Relaxed structures: InN

In InN, every In atom was replaced by B, Al or Ga. Each began in the structure of InN, and the atoms and the lattice relaxed within its symmetry.

InN (F-43m), relaxed in PBEsol+D3(BJ) (Quantum ESPRESSO):
{"group": "F-43m", "cell": {"a": 4.94}, "sites": [["In", "4a", 0, 0, 0], ["N", "4c", 0.25, 0.25, 0.25]]}

BN (F-43m), relaxed in PBEsol+D3(BJ) (Quantum ESPRESSO):
{"group": "F-43m", "cell": {"a": 3.594}, "sites": [["B", "4a", 0, 0, 0], ["N", "4c", 0.25, 0.25, 0.25]]}

BN (F-43m), relaxed in r2SCAN+D4 (VASP):
{"group": "F-43m", "cell": {"a": 3.606}, "sites": [["B", "4a", 0, 0, 0], ["N", "4c", 0.25, 0.25, 0.25]]}

AlN (F-43m), relaxed in PBEsol+D3(BJ) (Quantum ESPRESSO):
{"group": "F-43m", "cell": {"a": 4.354}, "sites": [["Al", "4a", 0, 0, 0], ["N", "4c", 0.25, 0.25, 0.25]]}

GaN (F-43m), relaxed in PBEsol+D3(BJ) (Quantum ESPRESSO):
{"group": "F-43m", "cell": {"a": 4.475}, "sites": [["Ga", "4a", 0, 0, 0], ["N", "4c", 0.25, 0.25, 0.25]]}
